Crystal record: C4H8N2O2Te (P-1)

This crystal was modelled from C4H8N2O2S (P-1) by replacing S by Te.

Method
Structure relaxed by HSE06+D3 in the program VASP. Also run on that structure: G0W0@r2SCAN (VASP).

Computing times, on virtual CPUs of a shared AMD EPYC server
Method | k-points | One run
HSE06+D3 (VASP) | 3×3×2 | not given
r2SCAN+D3(BJ) (our DFT code) | 4×4×3 | 98 s on 1 CPU
r2SCAN+D4 (our DFT code) | 4×4×3 | 66 s on 1 CPU
HISS+SOC (our DFT code) | 2×2×2 | 2.4 min on 4 CPUs
G0W0@r2SCAN (VASP) | 3×2×2 | not given
evGW@r2SCAN (VASP) | 2×2×1 | not given
One run is the wall time to compute the 34-atom cell from scratch, at fixed geometry with those k-points, plus any analysis of its bands, orbitals and charges, which differs between methods. Semilocal runs correct the energies, forces and stresses of HSE06+D3 (VASP) for a coarse k-mesh, and a single run's time leaves them out.

The G0W0@r2SCAN k-mesh misses a band edge, which was reached by a step of 0.11 eV along the r2SCAN+D3(BJ) bands. Spin-orbit coupling is left out of the properties listed below, though the crystal holds Te. HSE06+D3 (VASP): In tests on layered crystals, this functional mostly had a layer's own lattice within 1%, but put the layers 2 to 3% too far apart. The HSE06+D3 k-mesh is coarse, which can put its gap about 0.05 eV off.

Structure
The crystal is triclinic, P-1 (No. 2), with a = 6.092 Å, b = 7.229 Å, c = 8.715 Å, α = 102.6°, β = 90.5°, γ = 106.5°. Its sites are H 2i (0.163, 0.575, 0.632), 2i (0.691, 0.305, 0.036), 2i (0.086, 0.486, 0.863), 2i (0.630, 0.530, 0.124), 2i (0.304, 0.152, 0.505), 2i (0.178, 0.041, 0.779), 2i (0.965, 0.115, 0.400), 2i (0.039, 0.890, 0.314); C 2i (0.734, 0.433, 0.136), 2i (0.470, 0.228, 0.475), 2i (0.506, 0.271, 0.327), 2i (0.984, 0.014, 0.292); N 2i (0.702, 0.373, 0.284), 2i (0.362, 0.718, 0.405); O 2i (0.157, 0.636, 0.429), 2i (0.413, 0.752, 0.274); Te 2i (0.224, 0.172, 0.158).

Properties
Property | HSE06+D3 | G0W0@r2SCAN
Band gap (eV) | 2.95 | 4.49
Volume per atom (Å³) | 10.53 | n/a
Harmonic-mean hole mass (m_e) | 2.27 | n/a

In HSE06+D3 the gap is indirect. evGW@r2SCAN tends to overestimate gaps. The self-consistent evGW@r2SCAN in the program VASP gives a band gap of 5.34 eV. rVV10 in our DFT code disagrees on the band gap, giving 1.77 eV. The machine-learned potential MACE-MPA-0+D3(BJ) has no result, as it relaxes the crystal to another structure.